Relaxed structures: W3Mo2Si10

A uniaxial stress strained W3Mo2Si10 along [001]. Positive strain is tensile. Indices refer to the conventional cell of the ordered crystal (C2/m). On the tetragonal axes of the simpler crystal in which Mo and W aren't told apart, [001] is of the type <401>. The atoms and the rest of the lattice relaxed, so that the only stress is the imposed one.

W3Mo2Si10 (C2/m), -1% uniaxial strain along [001], relaxed in PBEsol (VASP):
{"group": "C2/m", "cell": {"a": 8.458, "b": 3.208, "c": 14.852, "beta": 99.15}, "sites": [["Mo", "4i", 0.0997, 0.5, 0.5998], ["Si", "4i", 0.0318, 0.5, 0.8664], ["Si", "4i", 0.0669, 0, 0.7323], ["Si", "4i", 0.1322, 0, 0.4672], ["Si", "4i", 0.1687, 0.5, 0.3339], ["Si", "4i", 0.2325, 0.5, 0.067], ["W", "2a", 0, 0, 0], ["W", "4i", 0.2004, 0, 0.2003]]}

W3Mo2Si10 (C2/m), -0.5% uniaxial strain along [001], relaxed in PBEsol (VASP):
{"group": "C2/m", "cell": {"a": 8.453, "b": 3.203, "c": 14.927, "beta": 99.15}, "sites": [["Mo", "4i", 0.0997, 0.5, 0.5998], ["Si", "4i", 0.0318, 0.5, 0.8664], ["Si", "4i", 0.067, 0, 0.7323], ["Si", "4i", 0.1322, 0, 0.4673], ["Si", "4i", 0.1687, 0.5, 0.3338], ["Si", "4i", 0.2325, 0.5, 0.067], ["W", "2a", 0, 0, 0], ["W", "4i", 0.2004, 0, 0.2003]]}

W3Mo2Si10 (C2/m), +0.5% uniaxial strain along [001], relaxed in PBEsol (VASP):
{"group": "C2/m", "cell": {"a": 8.444, "b": 3.195, "c": 15.077, "beta": 99.16}, "sites": [["Mo", "4i", 0.0997, 0.5, 0.5998], ["Si", "4i", 0.0318, 0.5, 0.8665], ["Si", "4i", 0.067, 0, 0.7323], ["Si", "4i", 0.1322, 0, 0.4674], ["Si", "4i", 0.1687, 0.5, 0.3336], ["Si", "4i", 0.2325, 0.5, 0.0671], ["W", "2a", 0, 0, 0], ["W", "4i", 0.2003, 0, 0.2003]]}

W3Mo2Si10 (C2/m), +1% uniaxial strain along [001], relaxed in PBEsol (VASP):
{"group": "C2/m", "cell": {"a": 8.439, "b": 3.191, "c": 15.152, "beta": 99.16}, "sites": [["Mo", "4i", 0.0997, 0.5, 0.5998], ["Si", "4i", 0.0318, 0.5, 0.8666], ["Si", "4i", 0.067, 0, 0.7323], ["Si", "4i", 0.1322, 0, 0.4674], ["Si", "4i", 0.1687, 0.5, 0.3336], ["Si", "4i", 0.2325, 0.5, 0.0671], ["W", "2a", 0, 0, 0], ["W", "4i", 0.2003, 0, 0.2002]]}

W3Mo2Si10 (C2/m), +1% uniaxial strain along [001], other dimensions held, relaxed in PBEsol (VASP):
{"group": "C2/m", "cell": {"a": 8.451, "b": 3.199, "c": 15.152, "beta": 99.25}, "sites": [["Mo", "4i", 0.0997, 0.5, 0.5998], ["Si", "4i", 0.0318, 0.5, 0.8666], ["Si", "4i", 0.067, 0, 0.7323], ["Si", "4i", 0.1321, 0, 0.4674], ["Si", "4i", 0.1688, 0.5, 0.3335], ["Si", "4i", 0.2324, 0.5, 0.0671], ["W", "2a", 0, 0, 0], ["W", "4i", 0.2003, 0, 0.2002]]}
